Computed properties of GaAl3N2P2 (Cmm2)

This crystal was built from GaAl3N2Sb2 (Cmm2; itself made from GaAl3N4 by substitution) by replacing Sb by P.

r2SCAN: meta-GGA DFT (our DFT code), gave the structure
PBEsol: plane-wave DFT (our DFT code), relaxed for itself
RPA@r2SCAN: random-phase approximation (VASP), at the r2SCAN geometry

Computing times, on virtual CPUs of a shared AMD EPYC server
Method | k-points | One run
r2SCAN (our DFT code) | 8×8×7 | 57 s on 1 CPU
PBEsol (our DFT code) | 8×8×7 | 49 s on 1 CPU
MN15-L (VASP) | 8×8×7 | not given
r2SCAN+D3(BJ)+SOC (our DFT code) | 8×8×7 | 2.4 min on 1 CPU
HSE06 (our DFT code) | 7×7×6 | 56 s on 4 CPUs
RPA@r2SCAN (VASP) | n/a | not given
One run is the wall time to compute the 8-atom cell from scratch, at fixed geometry with those k-points, plus any analysis of its bands, orbitals and charges, which differs between methods. The RPA's time for a cell covers about twenty starts of its program, on the primitive cell and several k-meshes, which count as one run.

The cell's proportions changed by 31% as it relaxed. The formation energy's elemental references include orthorhombic P. The RPA's numerical error is about 5 meV per atom in a crystal with a clear gap and 15 in one without, or at times three times that, so it doesn't resolve smaller differences. The hardness isn't simulated, but is estimated as 0.151 times the shear modulus, by Teter's empirical rule. In tests on known covalent crystals, that was typically within 20% of the measured hardness, and at times 50% off. It leaves out the hardening of real samples by alloying, dopants and other defects.

Property | Method and value
Formation energy (eV/atom) | r2SCAN gives −0.738, PBEsol gives −0.623, RPA@r2SCAN gives −0.762
Volume per atom (Å³) | r2SCAN gives 14.97, PBEsol gives 14.93
Bulk modulus (GPa) | PBEsol gives 122
Vickers hardness estimate (GPa) | PBEsol gives 9.2

It has no band gap in r2SCAN, and the states at the Fermi level are mainly P p.

At 0 K, r2SCAN finds no imaginary vibration at the zone centre.

data_GaAl3N2P2
_symmetry_space_group_name_H-M 'Cmm2'
_symmetry_Int_Tables_number 35
_cell_length_a 6.956
_cell_length_b 7.021
_cell_length_c 4.905
_cell_angle_alpha 90
_cell_angle_beta 90
_cell_angle_gamma 90
loop_
_atom_site_label
_atom_site_fract_x
_atom_site_fract_y
_atom_site_fract_z
N1 0 0.2564 0.7432
Al1 0.25 0.25 0.5533
Al2 0 0.5 0.9426
Ga1 0 0 0.9613
P1 0.2541 0 0.2516